Cs2H4AsPO8 (Pm)

This crystal was derived from CsH2AsO4 (P21/m; itself made from CsH2PO4 by substitution) by replacing 50% of the As by P in an ordered pattern.

How was it computed?
PBE: plane-wave DFT (VASP), gave the structure
B3LYP: hybrid DFT (VASP), at the PBE geometry

Computing times, on virtual CPUs of a shared server
Method | k-points | One run
PBE (VASP) | 6×4×4 | 2.6 min on 2 CPUs
r2SCAN+rVV10 (VASP) | 6×4×4 | 3.5 min on 16 CPUs
B3LYP (VASP) | 3×2×2 | 4.1 min on 4 CPUs
One run is the wall time to compute the 16-atom cell from scratch, at fixed geometry with those k-points, plus any analysis of its bands, orbitals and charges, which differs between methods.

A machine-learned potential finds that this structure, once disturbed, distorts and gains at least 12 meV per atom. The formation energy's elemental references include orthorhombic P.

What does the calculation predict?
Band gap (eV): PBE gives 4.07, B3LYP gives 6.15
Formation energy (eV/atom): PBE gives −1.610
Volume per atom (Å³): PBE gives 16.10
Harmonic-mean electron mass (m_e): PBE gives 0.636

In PBE the gap is indirect; the valence edge is mainly O p; the conduction edge is mainly O p, O s and As s. r2SCAN+rVV10 in the program VASP disagrees on the volume per atom, giving 14.29 Å³. Local-orbital PBEsol in the program SIESTA disagrees on the volume per atom, giving 14.68 Å³.

What is known of its stability?
At 0 K, the machine-learned potential MACE-MPA-0 finds it unstable, with imaginary vibration at the zone centre (down to 512i cm⁻¹).

Where are the atoms?
The crystal is monoclinic (Pm). Its primitive cell in fractional coordinates:
a, b, c = 5.077, 6.547, 8.212 Å; α, β, γ = 90°, 109.31°, 90°
H 0.8196 0.25 0.6576
H 0.1902 0.75 0.3597
H 0.4925 0.0103 0.9923
H 0.4925 0.4897 0.9923
O 0.6088 0.25 0.6196
O 0.4036 0.75 0.4021
O 0.151 0.25 0.674
O 0.883 0.75 0.329
O 0.5737 0.054 0.8758
O 0.4062 0.5326 0.1109
O 0.4062 0.9674 0.1109
O 0.5737 0.446 0.8758
P 0.464 0.25 0.7656
As 0.5357 0.75 0.2295
Cs 0.9523 0.75 0.736
Cs 0.0468 0.25 0.269